Relaxed structures: Al2SSeTe

The S and Te atoms of Al2SSeTe were arranged in different patterns on the sites that they share. All patterns used one cell of 15 atoms with 6 of these sites, and the atoms and the lattice relaxed.

Al2SSeTe (P1), relaxed in r2SCAN (VASP):
15
Lattice="4.0258 1.9617 5.3474 -2.3878 -3.9216 5.308 6.4121 -5.8816 0.0387" pbc="T T T"
Se 5.802 -5.882 1.297
Te 3.013 -3.921 3.057
Te 3.013 0 3.057
Al 2.237 -5.882 4.595
Al 8.65 -3.92 4.634
Al 2.237 -1.96 4.596
S 6.383 -3.92 5.02
S -0.03 -1.96 4.981
Al 5.675 -5.881 6.131
Al -0.738 -3.921 6.092
Al 5.675 -1.959 6.131
Se 3.415 -5.882 6.605
Se 3.415 -1.96 6.605
Te 7.038 -5.881 8.404
S 3.996 -3.92 10.328

Al2SSeTe (started in P1), relaxed in PBEsol (VASP) (doubtful: it relaxed to a cell whose proportions differ from the given one's by over 8%):
{"group": "Cm", "cell": {"a": 12.701, "b": 3.891, "c": 5.731, "beta": 113.96}, "sites": [["Al", "2a", 0.1551, 0, 0.1452], ["Al", "2a", 0.3349, 0.5, 0.8621], ["S", "2a", 0.1667, 0.5, 0.9232], ["Se", "2a", 0.4969, 0.5, 0.2507], ["Te", "2a", 0.3466, 0, 0.5687]]}

Al2SSeTe (P1), P1 order with 62% unlike pairs, relaxed in PBEsol (VASP) (doubtful: it relaxed to a cell whose proportions differ from the given one's by over 8%):
15
Lattice="4.0574 1.9454 5.1417 -2.4459 -3.9141 5.1412 6.4541 -5.806 0.0343" pbc="T T T"
Se 5.772 -5.908 1.301
Te 3.212 -3.924 2.93
S 2.776 0.008 2.971
Al 2.464 -1.837 4.327
Al 8.706 -4.017 4.385
Al 2.231 -5.796 4.527
Te -0.154 -1.996 4.519
S 6.418 -3.873 4.723
Al 5.802 -1.946 5.883
Al 5.573 -5.672 5.962
Al -0.816 -4.042 6.078
Se 3.537 -1.909 6.393
Se 3.328 -5.705 6.581
Te 7.048 -5.857 8.13
S 3.997 -3.899 9.946

Al2SSeTe (P1), P1 order with 52% unlike pairs, relaxed in r2SCAN (VASP):
15
Lattice="4.0668 1.9514 5.2256 -2.4569 -3.9102 5.224 6.5393 -5.8789 0.0016" pbc="T T T"
Se 5.893 -5.87 1.336
Te 3.135 0.014 2.979
S 2.802 -3.976 3.052
Al 2.236 -5.751 4.432
Al 2.518 -2.103 4.385
Te -0.11 -1.983 4.538
Al 8.786 -3.938 4.554
S 6.512 -3.833 4.937
Al 5.662 -5.748 5.972
Al -0.842 -4.036 6.046
Al 5.866 -1.969 6.159
Se 3.394 -5.792 6.44
Se 3.572 -2.013 6.457
Te 7.03 -5.843 8.211
S 4.047 -3.983 10.191

Al2SSeTe (P1), P1 order with 52% unlike pairs, relaxed in PBEsol (VASP) (doubtful: it relaxed to a cell whose proportions differ from the given one's by over 8%):
15
Lattice="4.0333 1.9366 5.1582 -2.4259 -3.8802 5.1482 6.4706 -5.8294 0.0113" pbc="T T T"
Se 5.804 -5.8 1.392
Te 3.178 0.017 2.931
S 2.85 -3.948 3.006
Al 2.504 -2.085 4.344
Al 2.216 -5.709 4.375
Te -0.126 -1.972 4.407
Al 8.7 -3.908 4.51
S 6.414 -3.796 4.815
Al 5.596 -5.705 5.891
Al -0.833 -3.999 5.967
Al 5.812 -1.95 6.088
Se 3.33 -5.753 6.417
Se 3.517 -1.994 6.448
Te 7.032 -5.801 8.086
S 3.98 -3.953 9.994
